Relaxed structures: GeS

The crystal structure of GeS was changed from rocksalt to wurtzite, zinc blende or NiAs type. The composition was held, and the atoms and the lattice relaxed within each structure's symmetry.

GeS (P63mc), unstable to distortion according to a learned potential, relaxed in r2SCAN (VASP):
{"group": "P6_3mc", "cell": {"a": 4.587, "c": 5.546}, "sites": [["Ge", "2b", "1/3", "2/3", 0.97], ["S", "2b", "1/3", "2/3", 0.406]]}

GeS (P63mc), unstable to distortion according to a learned potential, relaxed in PBE (VASP):
{"group": "P6_3mc", "cell": {"a": 4.61, "c": 5.595}, "sites": [["Ge", "2b", "1/3", "2/3", 0.9674], ["S", "2b", "1/3", "2/3", 0.4086]]}

GeS (F-43m), unstable to distortion according to a learned potential, relaxed in r2SCAN (VASP):
{"group": "F-43m", "cell": {"a": 6.044}, "sites": [["Ge", "4a", 0, 0, 0], ["S", "4d", 0.25, 0.25, 0.75]]}

GeS (F-43m), unstable to distortion according to a learned potential, relaxed in PBE (VASP):
{"group": "F-43m", "cell": {"a": 6.096}, "sites": [["Ge", "4a", 0, 0, 0], ["S", "4d", 0.25, 0.25, 0.75]]}

GeS (P63/mmc), unstable to distortion according to a learned potential, relaxed in r2SCAN (VASP):
{"group": "P6_3/mmc", "cell": {"a": 3.725, "c": 6.716}, "sites": [["Ge", "2a", 0, 0, 0], ["S", "2c", "1/3", "2/3", 0.25]]}

GeS (P63/mmc), unstable to distortion according to a learned potential, relaxed in PBE (VASP):
{"group": "P6_3/mmc", "cell": {"a": 3.771, "c": 6.713}, "sites": [["Ge", "2a", 0, 0, 0], ["S", "2c", "1/3", "2/3", 0.25]]}
